Relaxed structures: LuBO3

In LuBO3, a fraction x of the Lu atoms was replaced by In. Every composition used one cell of 10 atoms with 2 of these sites, and the atoms and the lattice relaxed.

LuBO3 (R-3c), relaxed in r2SCAN (VASP):
{"group": "R-3c", "cell": {"a": 4.928, "c": 16.173}, "sites": [["B", "6a", 0, 0, 0.25], ["Lu", "6b", 0, 0, 0], ["O", "18e", 0, 0.2801, 0.75]]}

LuBO3 (R-3c), relaxed in MS1 (VASP):
{"group": "R-3c", "cell": {"a": 4.929, "c": 16.244}, "sites": [["B", "6a", 0, 0, 0.25], ["Lu", "6b", 0, 0, 0], ["O", "18e", 0, 0.2802, 0.25]]}

LuBO3 (R-3c), relaxed in HSE06 (VASP):
{"group": "R-3c", "cell": {"a": 4.93, "c": 16.313}, "sites": [["B", "6a", 0, 0, 0.25], ["Lu", "6b", 0, 0, 0], ["O", "18e", 0, 0.2793, 0.25]]}

LuInB2O6 (R-3), relaxed in LDA (GPAW):
{"group": "R-3", "cell": {"a": 4.84, "c": 15.536}, "sites": [["B", "6c", 0, 0, 0.2464], ["In", "3b", 0, 0, 0.5], ["Lu", "3a", 0, 0, 0], ["O", "18f", 0.0033, 0.2852, 0.248]]}

LuInB2O6 (R-3), relaxed in MS1 (VASP):
{"group": "R-3", "cell": {"a": 4.895, "c": 15.951}, "sites": [["B", "6c", 0, 0, 0.2468], ["In", "3b", 0, 0, 0.5], ["Lu", "3a", 0, 0, 0], ["O", "18f", 0.0036, 0.2838, 0.2483]]}

LuInB2O6 (R-3), relaxed in HSE06 (VASP):
{"group": "R-3", "cell": {"a": 4.88, "c": 15.946}, "sites": [["B", "6c", 0, 0, 0.2464], ["In", "3b", 0, 0, 0.5], ["Lu", "3a", 0, 0, 0], ["O", "18f", 0.0059, 0.7212, 0.2479]]}

InBO3 (R-3c), relaxed in r2SCAN (VASP):
{"group": "R-3c", "cell": {"a": 4.85, "c": 15.512}, "sites": [["B", "6a", 0, 0, 0.25], ["In", "6b", 0, 0, 0], ["O", "18e", 0, 0.2842, 0.75]]}

InBO3 (R-3c), relaxed in MS1 (VASP):
{"group": "R-3c", "cell": {"a": 4.864, "c": 15.611}, "sites": [["B", "6a", 0, 0, 0.25], ["In", "6b", 0, 0, 0], ["O", "18e", 0, 0.2837, 0.75]]}

InBO3 (R-3c), relaxed in HSE06 (VASP):
{"group": "R-3c", "cell": {"a": 4.838, "c": 15.564}, "sites": [["B", "6a", 0, 0, 0.25], ["In", "6b", 0, 0, 0], ["O", "18e", 0, 0.2842, 0.25]]}
